Relaxed structures: LaIn2BiSe4

One point defect at a time was put into LaIn2BiSe4: Se vacancy (next to 2 Bi, 3 In and 1 La); In vacancy (site 2 of 2). The perfect cell has 32 atoms. Its lattice was held, and the atoms relaxed.

A neutral Se vacancy (next to 2 Bi, 3 In and 1 La) in LaIn2BiSe4 (P2/m), 32-atom cell, relaxed in r2SCAN:
31
Lattice="4.9707 0 7.5619 -7.4871 8.6542 -0.0056 -7.4871 -8.6542 -0.0056" pbc="T T T"
Bi -11.267 -2.212 0.035
Bi -11.267 2.212 0.035
La -7.748 0 0.224
Se -6.115 -2.12 1.518
Se -6.115 2.12 1.518
Se -2.518 0 1.637
Se -6.279 -6.462 1.661
Se -6.279 6.462 1.661
Se -10.21 0 1.775
Se -9.811 -4.232 1.891
Se -9.811 4.232 1.891
In -4.968 -4.281 3.738
In -1.196 -2.353 3.651
In -1.196 2.353 3.651
In -4.968 4.281 3.738
In -8.701 -2.214 3.845
In -8.701 2.214 3.845
In -5.036 0 3.866
In 2.314 0 3.912
Se -3.671 -6.539 5.738
Se -3.671 6.539 5.738
Se -0.027 -4.292 5.841
Se -0.027 4.292 5.841
Se -3.821 -2.103 5.952
Se -7.359 0 6.027
Se -3.821 2.103 5.952
Bi 1.109 -1.734 7.429
Bi 1.109 1.734 7.429
La -2.534 -4.327 7.505
La -9.964 0 7.479
La -2.534 4.327 7.505

A neutral Se vacancy (next to 2 Bi, 3 In and 1 La) in LaIn2BiSe4 (P2/m), 32-atom cell, relaxed in PBEsol:
31
Lattice="4.895 0 7.3792 -7.3774 8.5518 -0.0027 -7.3774 -8.5518 -0.0027" pbc="T T T"
Bi -11.08 -2.187 0.001
Bi -11.08 2.187 0.001
La -7.521 0 0.068
Se -6.128 -6.405 1.631
Se -6.15 -2.106 1.593
Se -6.15 2.106 1.593
Se -6.128 6.405 1.631
Se -9.89 0 1.741
Se -2.382 0 1.733
Se -9.724 -4.257 1.817
Se -9.724 4.257 1.817
In -4.935 -4.24 3.648
In -1.181 -2.263 3.645
In -8.605 -2.156 3.623
In -8.605 2.156 3.623
In -1.181 2.263 3.645
In -4.935 4.24 3.648
In -4.936 0 3.678
In 2.018 0 3.988
Se -3.748 -6.483 5.641
Se -3.748 6.483 5.641
Se 0.017 -4.192 5.735
Se -3.68 -2.125 5.688
Se -3.68 2.125 5.688
Se 0.017 4.192 5.735
Se -7.272 0 5.762
La -2.496 -4.287 7.339
Bi 1.178 -1.811 7.333
La -9.807 0 7.303
Bi 1.178 1.811 7.333
La -2.496 4.287 7.339

A neutral In vacancy (site 2 of 2) in LaIn2BiSe4 (P2/m), 32-atom cell, relaxed in r2SCAN:
{"group": "C2/m", "cell": {"a": 14.974, "b": 17.308, "c": 9.049, "beta": 123.36}, "sites": [["Bi", "8j", 0.2426, 0.1241, 0.9976], ["In", "2d", 0, 0.5, 0.5], ["In", "4h", 0, 0.2472, 0.5], ["In", "8j", 0.243, 0.377, 0.4671], ["La", "2a", 0, 0, 0], ["La", "2b", 0, 0.5, 0], ["La", "4g", 0, 0.2507, 0], ["Se", "4i", 0.2415, 0, 0.2247], ["Se", "4i", 0.2442, 0.5, 0.2229], ["Se", "8j", 0.0012, 0.3755, 0.2332], ["Se", "8j", 0.0172, 0.1257, 0.7853], ["Se", "8j", 0.2425, 0.252, 0.2244]]}

A neutral In vacancy (site 2 of 2) in LaIn2BiSe4 (P2/m), 32-atom cell, relaxed in PBEsol:
{"group": "C2/m", "cell": {"a": 14.755, "b": 17.104, "c": 8.855, "beta": 123.58}, "sites": [["Bi", "8j", 0.2465, 0.1241, 0.9937], ["In", "2d", 0, 0.5, 0.5], ["In", "4h", 0, 0.2475, 0.5], ["In", "8j", 0.2459, 0.1232, 0.5029], ["La", "2a", 0, 0, 0], ["La", "2b", 0, 0.5, 0], ["La", "4g", 0, 0.2501, 0], ["Se", "4i", 0.243, 0, 0.2294], ["Se", "4i", 0.2463, 0.5, 0.2326], ["Se", "8j", 0.007, 0.3754, 0.7716], ["Se", "8j", 0.0075, 0.126, 0.7727], ["Se", "8j", 0.2444, 0.2504, 0.232]]}
